Relaxed structures: Nb14AlB13

A second Al atom was put on B sites at different distances from the first, in Al-doped NbB. All runs used one cell of 28 atoms, in which the atoms and the lattice relaxed.

Nb14AlB13 (C2), relaxed in r2SCAN:
{"group": "C2", "cell": {"a": 11.872, "b": 8.819, "c": 7.39, "beta": 121.52}, "sites": [["Al", "2b", 0, 0.0689, 0.5], ["B", "2a", 0, 0.9405, 0], ["B", "4c", 0.0696, 0.5583, 0.355], ["B", "4c", 0.0714, 0.4425, 0.8571], ["B", "4c", 0.1432, 0.0577, 0.2187], ["B", "4c", 0.1534, 0.9318, 0.7301], ["B", "4c", 0.2131, 0.5581, 0.0696], ["B", "4c", 0.2141, 0.442, 0.5703], ["Nb", "2a", 0, 0.6446, 0], ["Nb", "2b", 0, 0.3638, 0.5], ["Nb", "4c", 0.0727, 0.8498, 0.3534], ["Nb", "4c", 0.0749, 0.1476, 0.8726], ["Nb", "4c", 0.1414, 0.3549, 0.2137], ["Nb", "4c", 0.1426, 0.6445, 0.7141], ["Nb", "4c", 0.2153, 0.8553, 0.0744], ["Nb", "4c", 0.2231, 0.1486, 0.5745]]}

Nb14AlB13 (C2), relaxed in PBEsol:
{"group": "C2", "cell": {"a": 11.802, "b": 8.764, "c": 7.345, "beta": 121.44}, "sites": [["Al", "2b", 0, 0.0695, 0.5], ["B", "2a", 0, 0.9402, 0], ["B", "4c", 0.0695, 0.5587, 0.355], ["B", "4c", 0.0715, 0.4422, 0.8573], ["B", "4c", 0.1431, 0.0579, 0.2189], ["B", "4c", 0.1533, 0.9312, 0.7299], ["B", "4c", 0.2132, 0.5584, 0.0697], ["B", "4c", 0.2141, 0.4418, 0.5702], ["Nb", "2a", 0, 0.6448, 0], ["Nb", "2b", 0, 0.364, 0.5], ["Nb", "4c", 0.0726, 0.8497, 0.3534], ["Nb", "4c", 0.075, 0.1477, 0.873], ["Nb", "4c", 0.1413, 0.3548, 0.2139], ["Nb", "4c", 0.1428, 0.6446, 0.7141], ["Nb", "4c", 0.2153, 0.855, 0.0745], ["Nb", "4c", 0.2233, 0.1487, 0.5747]]}

Nb7AlB6 (P-1), close pair, relaxed in r2SCAN:
{"group": "P-1", "cell": {"a": 7.462, "b": 7.463, "c": 7.472, "alpha": 73.16, "beta": 65.39, "gamma": 65.34}, "sites": [["Al", "2i", 0.1209, 0.3416, 0.497], ["B", "2i", 0.0395, 0.1997, 0.0827], ["B", "2i", 0.1725, 0.771, 0.658], ["B", "2i", 0.2526, 0.9403, 0.0557], ["B", "2i", 0.3402, 0.3432, 0.2035], ["B", "2i", 0.388, 0.5129, 0.6308], ["B", "2i", 0.4633, 0.9141, 0.8013], ["Nb", "2i", 0.0337, 0.4996, 0.8032], ["Nb", "2i", 0.1067, 0.0624, 0.7954], ["Nb", "2i", 0.1815, 0.0531, 0.3515], ["Nb", "2i", 0.2666, 0.647, 0.3454], ["Nb", "2i", 0.318, 0.6419, 0.9311], ["Nb", "2i", 0.3932, 0.2144, 0.9249], ["Nb", "2i", 0.4857, 0.2053, 0.5005]]}

Nb7AlB6 (P-1), close pair, relaxed in PBEsol:
{"group": "P-1", "cell": {"a": 7.415, "b": 7.418, "c": 7.427, "alpha": 73.16, "beta": 65.45, "gamma": 65.4}, "sites": [["Al", "2i", 0.1209, 0.3411, 0.4976], ["B", "2i", 0.0395, 0.2, 0.0824], ["B", "2i", 0.1723, 0.7711, 0.6577], ["B", "2i", 0.2529, 0.9396, 0.0558], ["B", "2i", 0.3398, 0.3442, 0.203], ["B", "2i", 0.3879, 0.5126, 0.6309], ["B", "2i", 0.4636, 0.9142, 0.8008], ["Nb", "2i", 0.0335, 0.4996, 0.8037], ["Nb", "2i", 0.1067, 0.0621, 0.7955], ["Nb", "2i", 0.1816, 0.0526, 0.3512], ["Nb", "2i", 0.2672, 0.647, 0.3449], ["Nb", "2i", 0.318, 0.6415, 0.9311], ["Nb", "2i", 0.3931, 0.2145, 0.9247], ["Nb", "2i", 0.4863, 0.2049, 0.5006]]}

Nb7AlB6 (C2), middle pair, relaxed in r2SCAN:
{"group": "C2", "cell": {"a": 12.005, "b": 8.91, "c": 7.479, "beta": 121.79}, "sites": [["Al", "4c", 0.1377, 0.212, 0.707], ["B", "2a", 0, 0.1986, 0], ["B", "2b", 0, 0.0514, 0.5], ["B", "4c", 0.0717, 0.5862, 0.3561], ["B", "4c", 0.0721, 0.7013, 0.858], ["B", "4c", 0.1432, 0.0844, 0.2149], ["B", "4c", 0.2051, 0.5776, 0.0574], ["B", "4c", 0.212, 0.7004, 0.5662], ["Nb", "2a", 0, 0.4994, 0], ["Nb", "2b", 0, 0.7839, 0.5], ["Nb", "4c", 0.0707, 0.9931, 0.8625], ["Nb", "4c", 0.0788, 0.2973, 0.3422], ["Nb", "4c", 0.1356, 0.7907, 0.2124], ["Nb", "4c", 0.1416, 0.5071, 0.7118], ["Nb", "4c", 0.2162, 0.9935, 0.5684], ["Nb", "4c", 0.2176, 0.2898, 0.0843]]}

Nb7AlB6 (C2), middle pair, relaxed in PBEsol:
{"group": "C2", "cell": {"a": 11.934, "b": 8.858, "c": 7.433, "beta": 121.73}, "sites": [["Al", "4c", 0.1375, 0.2126, 0.7066], ["B", "2a", 0, 0.1987, 0], ["B", "2b", 0, 0.0504, 0.5], ["B", "4c", 0.0715, 0.586, 0.3559], ["B", "4c", 0.0722, 0.7017, 0.8582], ["B", "4c", 0.1432, 0.0842, 0.2149], ["B", "4c", 0.2054, 0.577, 0.0577], ["B", "4c", 0.212, 0.7007, 0.5661], ["Nb", "2a", 0, 0.4994, 0], ["Nb", "2b", 0, 0.7838, 0.5], ["Nb", "4c", 0.0708, 0.9929, 0.8627], ["Nb", "4c", 0.079, 0.2976, 0.3418], ["Nb", "4c", 0.1354, 0.7908, 0.2123], ["Nb", "4c", 0.1417, 0.5073, 0.7117], ["Nb", "4c", 0.2161, 0.9934, 0.5682], ["Nb", "4c", 0.2176, 0.2899, 0.0846]]}

Nb7AlB6 (P-1), far pair, relaxed in r2SCAN:
{"group": "P-1", "cell": {"a": 7.454, "b": 7.455, "c": 7.472, "alpha": 65.46, "beta": 73.16, "gamma": 65.48}, "sites": [["Al", "2i", 0.211, 0.0339, 0.0742], ["B", "2i", 0.0783, 0.7388, 0.9445], ["B", "2i", 0.0853, 0.5333, 0.2032], ["B", "2i", 0.2308, 0.8051, 0.3643], ["B", "2i", 0.343, 0.3175, 0.2288], ["B", "2i", 0.3678, 0.109, 0.4849], ["B", "2i", 0.4874, 0.605, 0.3728], ["Nb", "2i", 0.0666, 0.1819, 0.3654], ["Nb", "2i", 0.0753, 0.1166, 0.7646], ["Nb", "2i", 0.2142, 0.4618, 0.5019], ["Nb", "2i", 0.2161, 0.405, 0.9214], ["Nb", "2i", 0.3571, 0.7496, 0.6455], ["Nb", "2i", 0.3674, 0.6626, 0.0713], ["Nb", "2i", 0.495, 0.0405, 0.771]]}

Nb7AlB6 (P-1), far pair, relaxed in PBEsol:
{"group": "P-1", "cell": {"a": 7.407, "b": 7.408, "c": 7.428, "alpha": 65.54, "beta": 73.16, "gamma": 65.56}, "sites": [["Al", "2i", 0.2117, 0.0338, 0.0735], ["B", "2i", 0.0788, 0.7394, 0.9439], ["B", "2i", 0.085, 0.5335, 0.2033], ["B", "2i", 0.2301, 0.8053, 0.3649], ["B", "2i", 0.3431, 0.3175, 0.2283], ["B", "2i", 0.3672, 0.1091, 0.4851], ["B", "2i", 0.4877, 0.6049, 0.3726], ["Nb", "2i", 0.0662, 0.1819, 0.3653], ["Nb", "2i", 0.0752, 0.1169, 0.764], ["Nb", "2i", 0.2138, 0.4618, 0.5021], ["Nb", "2i", 0.2162, 0.4054, 0.921], ["Nb", "2i", 0.357, 0.7497, 0.6459], ["Nb", "2i", 0.3679, 0.6621, 0.0715], ["Nb", "2i", 0.4949, 0.0409, 0.7703]]}
